Relaxed structures: Ga5Al3P8

One point defect at a time was put into Ga5Al3P8: P vacancy (site 5 of 8); Ga vacancy (site 1 of 5). The perfect cell has 32 atoms. Its lattice was held, and the atoms relaxed.

Ga5Al3P8 (Cm), relaxed in r2SCAN:
{"group": "Cm", "cell": {"a": 25.326, "b": 3.863, "c": 6.689, "beta": 95.04}, "sites": [["Al", "2a", 0.1249, 0, 0.3751], ["Al", "2a", 0.125, 0.5, 0.8748], ["Al", "2a", 0.2502, 0.5, 0.2496], ["Ga", "2a", 0.2503, 0, 0.7502], ["Ga", "2a", 0.3751, 0.5, 0.6254], ["Ga", "2a", 0.3752, 0, 0.1249], ["Ga", "2a", 0.4996, 0, 0.4999], ["Ga", "2a", 0.4998, 0.5, 0.9999], ["P", "2a", 0.031, 0, 0.3439], ["P", "2a", 0.0311, 0.5, 0.8435], ["P", "2a", 0.1562, 0.5, 0.2188], ["P", "2a", 0.1563, 0, 0.7187], ["P", "2a", 0.2814, 0.5, 0.5937], ["P", "2a", 0.2815, 0, 0.0938], ["P", "2a", 0.4061, 0, 0.4688], ["P", "2a", 0.4063, 0.5, 0.9688]]}

Ga5Al3P8 (Cm), relaxed in PBEsol:
{"group": "Cm", "cell": {"a": 25.274, "b": 3.856, "c": 6.675, "beta": 95.03}, "sites": [["Al", "2a", 0.1248, 0, 0.3752], ["Al", "2a", 0.125, 0.5, 0.8747], ["Al", "2a", 0.2502, 0.5, 0.2497], ["Ga", "2a", 0.2504, 0, 0.7501], ["Ga", "2a", 0.3751, 0.5, 0.6255], ["Ga", "2a", 0.3753, 0, 0.1248], ["Ga", "2a", 0.4996, 0, 0.4999], ["Ga", "2a", 0.4998, 0.5, 0.9999], ["P", "2a", 0.0309, 0, 0.3439], ["P", "2a", 0.031, 0.5, 0.8434], ["P", "2a", 0.1562, 0.5, 0.2188], ["P", "2a", 0.1564, 0, 0.7188], ["P", "2a", 0.2815, 0.5, 0.594], ["P", "2a", 0.2816, 0, 0.0935], ["P", "2a", 0.4061, 0, 0.4688], ["P", "2a", 0.4064, 0.5, 0.9688]]}

Ga5Al3P8 (Cm), relaxed in r2SCAN+D3(BJ):
{"group": "Cm", "cell": {"a": 25.216, "b": 3.847, "c": 6.66, "beta": 95.04}, "sites": [["Al", "2a", 0.1249, 0, 0.3751], ["Al", "2a", 0.125, 0.5, 0.8748], ["Al", "2a", 0.2502, 0.5, 0.2496], ["Ga", "2a", 0.2503, 0, 0.7502], ["Ga", "2a", 0.3751, 0.5, 0.6254], ["Ga", "2a", 0.3752, 0, 0.1249], ["Ga", "2a", 0.4996, 0, 0.4999], ["Ga", "2a", 0.4998, 0.5, 0.9999], ["P", "2a", 0.031, 0, 0.3439], ["P", "2a", 0.0311, 0.5, 0.8435], ["P", "2a", 0.1562, 0.5, 0.2188], ["P", "2a", 0.1563, 0, 0.7188], ["P", "2a", 0.2814, 0.5, 0.5938], ["P", "2a", 0.2815, 0, 0.0938], ["P", "2a", 0.4061, 0, 0.4688], ["P", "2a", 0.4063, 0.5, 0.9688]]}

A neutral P vacancy (site 5 of 8) in Ga5Al3P8 (Cm), 32-atom cell, spin-polarized, relaxed in r2SCAN:
31
Lattice="-0.5881 -3.8634 6.6631 0.5881 -3.8634 -6.6631 12.6628 1.9317 0.0017" pbc="T T T"
P 9.115 -1.914 -4.788
Ga 3.593 -4.08 -4.251
P 5.897 -3.889 -3.943
Ga 12.927 -3.78 -3.32
Al 9.787 -1.869 -2.517
P 12.177 -1.769 -2.356
Al 6.448 -0.024 -1.674
Al 6.517 -3.869 -1.645
P 8.91 -3.828 -1.457
P 8.819 0.016 -1.464
Ga 3.241 -5.774 -0.823
Ga 3.177 -1.973 -0.84
P 5.599 -5.801 -0.624
P 5.551 -1.956 -0.63
Ga 12.645 -1.908 -0.051
Ga 12.636 -5.759 0.009
P 2.316 -3.877 0.222
P 2.337 0 0.191
Al 9.396 0.003 0.837
Al 9.466 -3.849 0.862
P 11.764 0.019 1.039
P 11.844 -3.818 1.083
Ga 6.155 -5.791 1.676
Ga 6.111 -2.017 1.682
P 8.513 -1.941 1.883
Ga 2.67 -4.058 2.575
P 5.13 -3.937 2.732
Ga 0.097 -5.625 3.325
P 2.021 -1.969 3.561
Al 9.166 -1.93 4.159
P 11.544 -1.892 4.367

A neutral P vacancy (site 5 of 8) in Ga5Al3P8 (Cm), 32-atom cell, spin-polarized, relaxed in PBEsol:
31
Lattice="-0.5866 -3.8557 6.6491 0.5866 -3.8557 -6.6491 12.637 1.9279 0.0022" pbc="T T T"
P 9.091 -1.91 -4.778
Ga 3.576 -4.056 -4.233
P 5.884 -3.88 -3.934
Ga 12.898 -3.768 -3.311
Al 9.778 -1.861 -2.515
P 12.167 -1.748 -2.36
Al 6.432 -0.025 -1.673
Al 6.514 -3.861 -1.64
P 8.909 -3.819 -1.453
P 8.8 0.016 -1.461
Ga 3.231 -5.759 -0.824
Ga 3.164 -1.969 -0.846
P 5.587 -5.789 -0.622
P 5.533 -1.954 -0.629
Ga 12.615 -1.906 -0.056
Ga 12.605 -5.747 0.009
P 2.307 -3.869 0.227
P 2.328 0.002 0.187
Al 9.373 0 0.837
Al 9.454 -3.841 0.866
P 11.74 0.017 1.037
P 11.83 -3.809 1.093
Ga 6.139 -5.778 1.673
Ga 6.082 -2.018 1.681
P 8.482 -1.94 1.878
Ga 2.648 -4.072 2.581
P 5.1 -3.934 2.725
Ga 0.143 -5.607 3.32
P 2.015 -1.972 3.551
Al 9.154 -1.93 4.147
P 11.532 -1.894 4.353

A neutral P vacancy (site 5 of 8) in Ga5Al3P8 (Cm), 32-atom cell, spin-polarized, relaxed in r2SCAN+D3(BJ):
31
Lattice="-0.5855 -3.8467 6.6343 0.5855 -3.8467 -6.6343 12.6079 1.9234 0.0017" pbc="T T T"
P 9.074 -1.905 -4.766
Ga 3.575 -4.06 -4.23
P 5.871 -3.872 -3.924
Ga 12.869 -3.76 -3.305
Al 9.753 -1.857 -2.507
P 12.135 -1.749 -2.351
Al 6.418 -0.026 -1.666
Al 6.496 -3.852 -1.636
P 8.78 0.016 -1.458
P 8.882 -3.81 -1.45
Ga 3.155 -1.966 -0.853
Ga 3.225 -5.748 -0.818
P 5.576 -5.776 -0.621
P 5.521 -1.95 -0.63
Ga 12.588 -1.899 -0.053
Ga 12.578 -5.732 0.009
P 2.305 -3.859 0.223
P 2.325 -0.001 0.189
Al 9.35 0.002 0.834
Al 9.429 -3.832 0.862
P 11.71 0.019 1.034
P 11.798 -3.799 1.086
Ga 6.127 -5.767 1.669
Ga 6.072 -2.013 1.675
P 8.466 -1.935 1.875
Ga 2.645 -4.053 2.57
P 5.095 -3.926 2.722
Ga 0.133 -5.592 3.313
P 2.011 -1.963 3.546
Al 9.129 -1.924 4.139
P 11.499 -1.886 4.345

A neutral Ga vacancy (site 1 of 5) in Ga5Al3P8 (Cm), 32-atom cell, spin-polarized, relaxed in r2SCAN:
31
Lattice="-0.5881 -3.8634 6.6631 0.5881 -3.8634 -6.6631 12.6628 1.9317 0.0017" pbc="T T T"
P 9.129 -1.932 -4.791
Ga 3.506 -3.863 -4.163
P 5.875 -3.863 -3.963
P 2.645 -1.931 -3.125
Al 9.718 -1.932 -2.498
P 12.082 -1.933 -2.289
Al 6.463 -3.863 -1.664
Al 6.475 0 -1.663
P 8.83 -3.865 -1.457
P 8.838 0.002 -1.455
Ga 3.213 -5.79 -0.836
Ga 3.211 -1.938 -0.838
P 5.582 -5.799 -0.621
P 5.579 -1.928 -0.623
Ga 0 -3.864 0.004
P 2.349 -3.864 0.209
P 2.383 -0.002 0.21
Al 9.446 -3.863 0.836
Al 9.451 0.001 0.837
P 11.8 -3.878 1.036
P 11.805 0.015 1.038
Ga 6.179 -5.794 1.666
Ga 6.175 -1.932 1.666
P 8.529 -1.93 1.874
Ga 2.941 -3.865 2.496
P 5.294 -3.864 2.708
Ga -0.293 -5.791 3.33
Ga -0.287 -1.935 3.331
P 2.062 -1.933 3.539
Al 9.156 -1.931 4.167
P 11.508 -1.93 4.393

A neutral Ga vacancy (site 1 of 5) in Ga5Al3P8 (Cm), 32-atom cell, spin-polarized, relaxed in PBEsol (doubtful):
31
Lattice="-0.5866 -3.8557 6.6491 0.5866 -3.8557 -6.6491 12.637 1.9279 0.0022" pbc="T T T"
Ga 6.755 -1.93 -4.989
P 9.12 -1.927 -4.783
Ga 3.47 -3.859 -4.208
P 5.849 -3.858 -3.97
P 2.649 -1.932 -3.114
Al 9.709 -1.931 -2.49
P 12.074 -1.93 -2.281
Al 6.415 -3.858 -1.662
Al 6.464 0.001 -1.656
P 8.798 -3.86 -1.454
P 8.833 0.006 -1.449
Ga 3.161 -5.829 -0.807
Ga 3.167 -1.892 -0.809
P 5.542 -5.799 -0.613
P 5.549 -1.915 -0.612
Ga -0.002 -3.855 0.022
P 2.348 -3.86 0.207
P 2.144 -0.009 0.195
Al 9.461 -3.862 0.827
Al 9.478 0.017 0.831
P 11.833 -3.936 1.001
P 11.852 0.087 1.002
Ga 6.188 -1.925 1.662
P 8.559 -1.919 1.869
Ga 2.936 -3.857 2.492
P 5.296 -3.853 2.699
Ga -0.29 -5.766 3.314
Ga -0.283 -1.945 3.315
P 2.065 -1.929 3.537
Al 9.171 -1.921 4.171
P 11.533 -1.925 4.461

A neutral Ga vacancy (site 1 of 5) in Ga5Al3P8 (Cm), 32-atom cell, spin-polarized, relaxed in r2SCAN+D3(BJ):
31
Lattice="-0.5855 -3.8467 6.6343 0.5855 -3.8467 -6.6343 12.6079 1.9234 0.0017" pbc="T T T"
P 9.09 -1.924 -4.771
Ga 3.485 -3.847 -4.153
P 5.846 -3.847 -3.949
P 2.635 -1.923 -3.111
Al 9.675 -1.924 -2.487
P 12.031 -1.925 -2.279
Al 6.426 -3.847 -1.657
Al 6.447 0 -1.654
P 8.786 -3.849 -1.451
P 8.801 0.003 -1.448
Ga 3.19 -5.772 -0.829
Ga 3.189 -1.924 -0.83
P 5.55 -5.777 -0.617
P 5.55 -1.917 -0.618
Ga 0 -3.847 0.006
P 2.339 -3.848 0.208
P 2.33 -0.003 0.206
Al 9.412 -3.849 0.83
Al 9.421 0.005 0.832
P 11.761 -3.879 1.022
P 11.769 0.035 1.024
Ga 6.152 -5.77 1.659
Ga 6.156 -1.923 1.659
P 8.505 -1.92 1.866
Ga 2.93 -3.848 2.486
P 5.275 -3.847 2.696
Ga -0.291 -5.765 3.314
Ga -0.285 -1.928 3.315
P 2.054 -1.925 3.524
Al 9.124 -1.922 4.154
P 11.468 -1.922 4.396
